Monoclinic BeZn2Hg2Te5 from first principles

This crystal was derived from BeZn4Te5 (R3m; itself made from ZnTe by substitution) by replacing 50% of the Zn by Hg in an ordered pattern.

Structure relaxed by r2SCAN in the program VASP. Also run on that structure: the hybrid HSE06 (VASP).

Computing times, on virtual CPUs of a shared Intel Xeon server
Method | k-points | One run
r2SCAN (VASP) | 5×3×1 | 5.3 min on 8 CPUs
revTPSS (VASP) | 5×3×1 | 8.7 min on 16 CPUs
r2SCAN-L (VASP) | 5×3×1 | 14 min on 8 CPUs
LC-ωPBE (VASP) | 3×2×1 | 5 min on 12 CPUs
HSE06 (VASP) | 3×2×1 | 4.2 min on 12 CPUs
One run is the wall time to compute the 20-atom cell from scratch, at fixed geometry with those k-points, plus any analysis of its bands, orbitals and charges, which differs between methods.

Spin-orbit coupling is left out of the properties listed below, though the crystal holds Hg and Te. Optical values are for the mean permittivity over polarisations, from direct transitions, broadened by 0.1 eV or more, and lack excitons, local fields and phonons. They have a k-mesh of their own (8×4×2), which can leave them a few per cent off. For HSE06 they come from the transitions of r2SCAN, all moved by the difference between the direct gaps, which can jump by a few tenths of an eV where that gap changes its k-point or its bands. The onset of absorption is not the band gap. In tests on known crystals, it was typically 23% too low in PBEsol and 8% too low in r2SCAN, but 9% too high with the hybrid HSE06.

The crystal is monoclinic (Pm). Its primitive cell in extended XYZ format, in Å:
20
Lattice="4.3876 0 0 0 -7.6109 0.0168 0 2.5766 -17.9863" pbc="T T T"
Be 2.194 -6.322 -8.954
Be 0 -2.532 -8.971
Hg 0 -5.026 -1.84
Hg 0 -0.015 -5.482
Hg 0 -5.01 -12.412
Hg 0 0.048 -16.029
Zn 2.194 -1.288 -1.841
Zn 2.194 -3.766 -5.616
Zn 2.194 -1.284 -12.372
Zn 2.194 -3.774 -16.176
Te 0 -0.101 -2.696
Te 2.194 -3.674 -2.96
Te 2.194 -6.234 -6.524
Te 0 -2.611 -6.539
Te 0 -5.055 -9.609
Te 2.194 -1.271 -9.697
Te 0 -0.089 -13.238
Te 2.194 -3.664 -13.525
Te 2.194 1.391 -17.172
Te 0 -2.583 -17.029

At 0 K, the machine-learned potential PET-OMAD-S finds no imaginary vibration in a supercell of 40 atoms. Its r2SCAN energy of mixing from BeZn4Te5 and BeHg4Te5 in the R3m structure is +7 meV/atom.

Property | Method and value
Band gap (eV) | r2SCAN gives 0.81, HSE06 gives 1.27
Formation energy (eV/atom) | r2SCAN gives −0.349
Volume per atom (Å³) | r2SCAN gives 30.02
Onset of strong absorption (10 per μm), in eV | r2SCAN gives 2.06, HSE06 gives 2.41

In r2SCAN the gap is direct in this ordered cell; the valence edge is mainly Te p; the conduction edge is mainly Te s and Hg s. LC-ωPBE typically makes a semiconductor's gap 4.5 eV too wide. The hybrid LC-ωPBE in the program VASP disagrees on the band gap, giving 5.78 eV. All-electron WC in the program FLEUR disagrees on the band gap, giving 0.30 eV.